PdPt3SiGe3 (I4mm)

PdPt3SiGe3 was derived from NiSi (Pmmn) by replacing 75% of the Si by Ge in an ordered pattern, then replacing Ni by Pd, then replacing 75% of the Pd by Pt in an ordered pattern.

r2SCAN: meta-GGA DFT (VASP), gave the structure
PBE: plane-wave DFT (VASP), relaxed for itself
PET-OMAD-S: machine-learned potential, relaxed for itself

Computing times, on virtual CPUs of a shared server
Method | k-points | One run
r2SCAN (VASP) | 8×8×8 | not given
r2SCAN (GPAW) | 8×8×8 | 3.3 min on 8 CPUs
PBE (VASP) | 8×8×8 | not given
PET-OMAD-S | n/a | under 1 s on 1 CPU
One run is the wall time to compute the 8-atom cell from scratch, at fixed geometry with those k-points, plus any analysis of its bands, orbitals and charges, which differs between methods.

The density of states is a broadened average over interpolated bands, and can be 20% or more from the value at the Fermi level itself.

The crystal is tetragonal (I4mm). Its primitive cell in fractional coordinates:
a, b, c = 4.975, 4.975, 6.149 Å; α, β, γ = 113.86°, 113.86°, 90°
Ge 0.0848 0.0848 0.1697
Ge 0.5848 0.5848 0.1697
Ge 0.4159 0.9159 0.8318
Si 0.9125 0.4125 0.825
Pt 0.337 0.337 0.6741
Pt 0.837 0.837 0.6741
Pt 0.1564 0.6564 0.3128
Pd 0.6715 0.1715 0.343

Method | Formation energy (eV/atom) | Volume per atom (Å³) | Bulk modulus (GPa) | Density of states within 0.4 eV of E_F (states/eV per atom)
r2SCAN | −0.418 | 15.60 | n/a | 0.20
PBE | −0.426 | 15.97 | n/a | 0.22
PET-OMAD-S | −0.478 | 15.34 | 162 | n/a

It has no band gap in r2SCAN.

At 0 K, PET-OMAD-S finds no imaginary vibration in a supercell of 64 atoms.